Relaxed structures: TiPdGe

Films of TiPdGe with (10-10) faces were cut to different thicknesses. Each has the bulk's composition, and bare surfaces. The in-plane lattice was held at the bulk's, and all atoms relaxed.

The (10-10) surface of TiPdGe (P-62m), 3.8 Å film, relaxed in PBEsol (Quantum ESPRESSO):
6
Lattice="6.5571 0 0 0 3.6856 0 0 0 15.7409" pbc="T T F"
Pd 5.821 1.843 6.629
Ge 3.161 1.843 6.695
Ti 1.359 0 7.653
Ti 4.638 0 8.088
Ge 6.439 1.843 9.046
Pd 2.542 1.843 9.112

The (10-10) surface of TiPdGe (P-62m), 9.5 Å film, relaxed in PBEsol (Quantum ESPRESSO):
15
Lattice="6.5571 0 0 0 3.6856 0 0 0 21.4167" pbc="T T F"
Pd 5.711 1.843 6.631
Ge 3.17 1.843 6.765
Ti 1.365 0 7.434
Ti 4.571 0 8.239
Ge 0.057 1.843 8.873
Pd 2.505 1.843 9.206
Ti 0.598 0 10.708
Ge 3.3 0 10.708
Pd 4.975 1.843 10.708
Pd 2.505 1.843 12.211
Ge 0.057 1.843 12.544
Ti 4.571 0 13.178
Ti 1.365 0 13.983
Ge 3.17 1.843 14.652
Pd 5.711 1.843 14.786

The (10-10) surface of TiPdGe (P-62m), 15.1 Å film, relaxed in PBEsol (Quantum ESPRESSO):
24
Lattice="6.5571 0 0 0 3.6856 0 0 0 27.0926" pbc="T T F"
Pd 5.702 1.843 6.613
Ge 3.166 1.843 6.781
Ti 1.361 0 7.44
Ti 4.575 0 8.245
Ge 0.028 1.843 8.862
Pd 2.466 1.843 9.216
Ti 0.588 0 10.713
Ge 3.293 0 10.689
Pd 4.978 1.843 10.716
Pd 2.463 1.843 12.184
Ge 0.026 1.843 12.593
Ti 4.645 0 13.053
Ti 1.366 0 14.039
Ge 3.304 1.843 14.5
Pd 5.742 1.843 14.908
Ge 0.015 0 16.404
Ti 3.867 0 16.379
Pd 1.699 1.843 16.377
Pd 5.745 1.843 17.876
Ge 3.306 1.843 18.23
Ti 1.296 0 18.847
Ti 4.64 0 19.652
Ge 6.445 1.843 20.311
Pd 2.423 1.843 20.479
